Relaxed structures: BaYAgS2Se

In BaYAgS2Se, a fraction x of the Se atoms was replaced by Te. Every composition used one cell of 12 atoms with 2 of these sites, and the atoms and the lattice relaxed.

Ba2Y2Ag2S4TeSe (Amm2), unstable to distortion according to a learned potential, relaxed in PBEsol:
{"group": "Amm2", "cell": {"a": 10.694, "b": 4.111, "c": 14.17}, "sites": [["Ag", "2a", 0, 0, 0.5206], ["Ag", "2b", 0.5, 0, 0.4721], ["Ba", "2a", 0, 0, 0.2333], ["Ba", "2b", 0.5, 0, 0.7793], ["S", "4c", 0.1863, 0, 0.6238], ["S", "4c", 0.3058, 0, 0.3743], ["Se", "2a", 0, 0, 0.9067], ["Te", "2b", 0.5, 0, 0.0956], ["Y", "4c", 0.2418, 0, 0.9982]]}

BaYAgS2Te (Cmcm), unstable to distortion according to a learned potential, relaxed in PBEsol:
{"group": "Cmcm", "cell": {"a": 4.117, "b": 14.638, "c": 10.933}, "sites": [["Ag", "4c", 0, 0.4821, 0.75], ["Ba", "4c", 0, 0.213, 0.25], ["S", "8f", 0, 0.3824, 0.5657], ["Te", "4c", 0, 0.1035, 0.75], ["Y", "4a", 0, 0, 0]]}
